Relaxed structures: ScHfAg

In ScHfAg, a fraction x of the Sc atoms was replaced by Y. Every composition used one cell of 12 atoms with 4 of these sites, and the atoms and the lattice relaxed.

ScHfAg (P21/m), relaxed in r2SCAN:
{"group": "P2_1/m", "cell": {"a": 3.223, "b": 4.912, "c": 7.996, "beta": 101.58}, "sites": [["Ag", "2e", 0.4381, 0.25, 0.8763], ["Hf", "2e", 0.2245, 0.75, 0.448], ["Sc", "2e", 0.0968, 0.25, 0.1947]]}

ScHfAg (P21/m), relaxed in PBEsol:
{"group": "P2_1/m", "cell": {"a": 3.171, "b": 4.858, "c": 7.945, "beta": 101.51}, "sites": [["Ag", "2e", 0.4398, 0.75, 0.8793], ["Hf", "2e", 0.2242, 0.25, 0.448], ["Sc", "2e", 0.098, 0.75, 0.1963]]}

ScHfAg (P21/m), relaxed in HSE06:
{"group": "P2_1/m", "cell": {"a": 3.265, "b": 4.944, "c": 8.003, "beta": 101.76}, "sites": [["Ag", "2e", 0.4359, 0.75, 0.872], ["Hf", "2e", 0.2247, 0.25, 0.4497], ["Sc", "2e", 0.0975, 0.75, 0.1941]]}

YSc3Hf4Ag4 (Cm), relaxed in PBEsol:
{"group": "Cm", "cell": {"a": 6.408, "b": 9.806, "c": 8.016, "beta": 101.52}, "sites": [["Ag", "2a", 0.0845, 0.5, 0.8725], ["Ag", "2a", 0.1016, 0, 0.8722], ["Ag", "4b", 0.155, 0.2498, 0.1202], ["Hf", "2a", 0.2635, 0.5, 0.5558], ["Hf", "2a", 0.2638, 0, 0.5539], ["Hf", "4b", 0.4884, 0.2478, 0.453], ["Sc", "2a", 0.4243, 0, 0.1972], ["Sc", "4b", 0.3262, 0.2512, 0.8046], ["Y", "2a", 0.4228, 0.5, 0.1929]]}

YSc3Hf4Ag4 (Cm), relaxed in HSEsol:
{"group": "Cm", "cell": {"a": 6.519, "b": 9.846, "c": 8.008, "beta": 101.77}, "sites": [["Ag", "2a", 0.0829, 0.5, 0.8661], ["Ag", "2a", 0.1001, 0, 0.8663], ["Ag", "4b", 0.1568, 0.2498, 0.1269], ["Hf", "2a", 0.2633, 0, 0.5525], ["Hf", "2a", 0.2642, 0.5, 0.5552], ["Hf", "4b", 0.4883, 0.2477, 0.454], ["Sc", "2a", 0.4243, 0, 0.1948], ["Sc", "4b", 0.3265, 0.2505, 0.8074], ["Y", "2a", 0.422, 0.5, 0.1884]]}

YScHf2Ag2 (P-1), relaxed in PBEsol:
{"group": "P-1", "cell": {"a": 5.927, "b": 5.929, "c": 8.056, "alpha": 96.6, "beta": 96.03, "gamma": 113.67}, "sites": [["Ag", "2i", 0.1729, 0.4137, 0.1307], ["Ag", "2i", 0.3485, 0.1066, 0.8688], ["Hf", "2i", 0.0135, 0.76, 0.5498], ["Hf", "2i", 0.4898, 0.7352, 0.452], ["Sc", "2i", 0.3214, 0.5804, 0.8044], ["Y", "2i", 0.1727, 0.9212, 0.1893]]}

YScHf2Ag2 (P-1), relaxed in HSE06:
{"group": "P-1", "cell": {"a": 6.053, "b": 6.055, "c": 8.131, "alpha": 97.21, "beta": 95.8, "gamma": 113.04}, "sites": [["Ag", "2i", 0.1796, 0.41, 0.1415], ["Ag", "2i", 0.3402, 0.1072, 0.8586], ["Hf", "2i", 0.0134, 0.7609, 0.5486], ["Hf", "2i", 0.4911, 0.7361, 0.4547], ["Sc", "2i", 0.3195, 0.5819, 0.8051], ["Y", "2i", 0.1761, 0.9148, 0.1842]]}

YScHf2Ag2 (P-1), relaxed in HSEsol:
{"group": "P-1", "cell": {"a": 5.983, "b": 5.984, "c": 8.044, "alpha": 97.21, "beta": 95.82, "gamma": 113.0}, "sites": [["Ag", "2i", 0.181, 0.4095, 0.1404], ["Ag", "2i", 0.3404, 0.1091, 0.8597], ["Hf", "2i", 0.0137, 0.7612, 0.5492], ["Hf", "2i", 0.491, 0.7359, 0.4543], ["Sc", "2i", 0.3192, 0.5828, 0.8066], ["Y", "2i", 0.1761, 0.9144, 0.1838]]}

Y3ScHf4Ag4 (Cm), relaxed in PBEsol:
{"group": "Cm", "cell": {"a": 6.559, "b": 10.022, "c": 8.11, "beta": 101.65}, "sites": [["Ag", "2a", 0.3971, 0, 0.1346], ["Ag", "2a", 0.4203, 0.5, 0.1337], ["Ag", "4b", 0.3398, 0.2499, 0.8592], ["Hf", "2a", 0.2386, 0, 0.4572], ["Hf", "2a", 0.2398, 0.5, 0.4564], ["Hf", "4b", 0.0126, 0.248, 0.5508], ["Sc", "2a", 0.0764, 0, 0.8065], ["Y", "2a", 0.0784, 0.5, 0.813], ["Y", "4b", 0.1724, 0.253, 0.1892]]}

Y3ScHf4Ag4 (Cm), relaxed in HSEsol:
{"group": "Cm", "cell": {"a": 6.69, "b": 10.059, "c": 8.105, "beta": 101.93}, "sites": [["Ag", "2a", 0.4031, 0, 0.1462], ["Ag", "2a", 0.4202, 0.5, 0.1468], ["Ag", "4b", 0.3371, 0.2497, 0.8488], ["Hf", "2a", 0.2386, 0.5, 0.4572], ["Hf", "2a", 0.2401, 0, 0.4592], ["Hf", "4b", 0.0124, 0.2478, 0.549], ["Sc", "2a", 0.0768, 0, 0.8096], ["Y", "2a", 0.0798, 0.5, 0.8179], ["Y", "4b", 0.1712, 0.251, 0.1838]]}

YHfAg (P21/m), relaxed in r2SCAN:
{"group": "P2_1/m", "cell": {"a": 3.424, "b": 5.107, "c": 8.18, "beta": 102.08}, "sites": [["Ag", "2e", 0.4169, 0.25, 0.8336], ["Hf", "2e", 0.2302, 0.75, 0.4596], ["Y", "2e", 0.0875, 0.25, 0.1761]]}

YHfAg (P21/m), relaxed in PBEsol:
{"group": "P2_1/m", "cell": {"a": 3.346, "b": 5.07, "c": 8.107, "beta": 101.91}, "sites": [["Ag", "2e", 0.4204, 0.75, 0.8411], ["Hf", "2e", 0.2298, 0.25, 0.4598], ["Y", "2e", 0.0903, 0.75, 0.1798]]}

YHfAg (P21/m), relaxed in HSE06:
{"group": "P2_1/m", "cell": {"a": 3.457, "b": 5.119, "c": 8.215, "beta": 102.14}, "sites": [["Ag", "2e", 0.4176, 0.75, 0.8353], ["Hf", "2e", 0.2289, 0.25, 0.4579], ["Y", "2e", 0.0893, 0.75, 0.1782]]}

YHfAg (P21/m), relaxed in HSEsol:
{"group": "P2_1/m", "cell": {"a": 3.42, "b": 5.063, "c": 8.125, "beta": 102.15}, "sites": [["Ag", "2e", 0.4171, 0.25, 0.8343], ["Hf", "2e", 0.2293, 0.75, 0.4582], ["Y", "2e", 0.0881, 0.25, 0.1768]]}
